Relaxed structures: BaO2

Films of BaO2 with (001) faces were cut to different thicknesses. Each has the bulk's composition, and bare surfaces. The in-plane lattice was held at the bulk's, and all atoms relaxed.

The (001) surface of BaO2 (I4/mmm), 3.4 Å film, relaxed in r2SCAN:
3
Lattice="3.8102 0 0 0 3.8102 0 0 0 14.4803" pbc="T T F"
O 0 0 6.49
Ba 1.905 1.905 7.24
O 0 0 7.99

The (001) surface of BaO2 (I4/mmm), 6.9 Å film, relaxed in r2SCAN:
6
Lattice="3.8102 0 0 0 3.8102 0 0 0 17.9093" pbc="T T F"
O 0 0 6.504
Ba 1.905 1.905 7.274
O 0 0 7.993
O 1.905 1.905 9.916
Ba 0 0 10.635
O 1.905 1.905 11.406

The (001) surface of BaO2 (I4/mmm), 10.3 Å film, relaxed in r2SCAN:
9
Lattice="3.8102 0 0 0 3.8102 0 0 0 21.3384" pbc="T T F"
O 0 0 6.502
Ba 1.905 1.905 7.271
O 0 0 7.993
O 1.905 1.905 9.93
Ba 0 0 10.669
O 1.905 1.905 11.409
O 0 0 13.345
Ba 1.905 1.905 14.067
O 0 0 14.836

The (001) surface of BaO2 (I4/mmm), 13.7 Å film, relaxed in r2SCAN:
12
Lattice="3.8102 0 0 0 3.8102 0 0 0 24.7674" pbc="T T F"
O 0 0 6.502
Ba 1.905 1.905 7.272
O 0 0 7.993
O 1.905 1.905 9.928
Ba 0 0 10.666
O 1.905 1.905 11.407
O 0 0 13.36
Ba 1.905 1.905 14.101
O 0 0 14.839
O 1.905 1.905 16.775
Ba 0 0 17.495
O 1.905 1.905 18.265
